Relaxed structures: Fe13Ga3

In Fe13Ga3, a fraction x of the Ga atoms was replaced by In. Every composition used one cell of 16 atoms with 3 of these sites, and the atoms and the lattice relaxed.

Fe13Ga3 (Amm2), spin-polarized, relaxed in PBEsol (VASP):
{"group": "Amm2", "cell": {"a": 8.032, "b": 5.606, "c": 8.078}, "sites": [["Fe", "2a", 0, 0, 0.5101], ["Fe", "2a", 0, 0, 0.9999], ["Fe", "2b", 0.5, 0, 0.9835], ["Fe", "4c", 0.2512, 0, 0.2522], ["Fe", "4d", 0, 0.2357, 0.2548], ["Fe", "4e", 0.5, 0.2486, 0.7252], ["Fe", "8f", 0.2472, 0.2484, 0.0053], ["Ga", "2b", 0.5, 0, 0.4713], ["Ga", "4c", 0.2449, 0, 0.7567]]}

Fe13InGa2 (Amm2), spin-polarized, relaxed in PBEsol (VASP):
{"group": "Amm2", "cell": {"a": 8.157, "b": 5.619, "c": 8.263}, "sites": [["Fe", "2a", 0, 0, 0.002], ["Fe", "2a", 0, 0, 0.5117], ["Fe", "2b", 0.5, 0, 0.979], ["Fe", "4c", 0.2456, 0, 0.2527], ["Fe", "4d", 0, 0.2382, 0.2568], ["Fe", "4e", 0.5, 0.2437, 0.2194], ["Fe", "8f", 0.2396, 0.2405, 0.0075], ["Ga", "4c", 0.2475, 0, 0.7561], ["In", "2b", 0.5, 0, 0.4707]]}

Fe13In2Ga (Amm2), spin-polarized, relaxed in PBEsol (VASP):
{"group": "Amm2", "cell": {"a": 8.143, "b": 5.798, "c": 8.338}, "sites": [["Fe", "2a", 0, 0, 0.004], ["Fe", "2a", 0, 0, 0.513], ["Fe", "2b", 0.5, 0, 0.9774], ["Fe", "4c", 0.2509, 0, 0.2542], ["Fe", "4d", 0, 0.2187, 0.2595], ["Fe", "4e", 0.5, 0.2278, 0.2145], ["Fe", "8f", 0.2465, 0.246, 0.0076], ["Ga", "2b", 0.5, 0, 0.4691], ["In", "4c", 0.2466, 0, 0.7567]]}

Fe13In3 (Amm2), spin-polarized, relaxed in PBEsol (VASP):
{"group": "Amm2", "cell": {"a": 8.285, "b": 5.756, "c": 8.542}, "sites": [["Fe", "2a", 0, 0, 0.0068], ["Fe", "2a", 0, 0, 0.5156], ["Fe", "2b", 0.5, 0, 0.9709], ["Fe", "4c", 0.2436, 0, 0.2556], ["Fe", "4d", 0, 0.2237, 0.2624], ["Fe", "4e", 0.5, 0.2169, 0.2054], ["Fe", "8f", 0.2384, 0.2368, 0.0109], ["In", "2b", 0.5, 0, 0.4677], ["In", "4c", 0.251, 0, 0.7562]]}
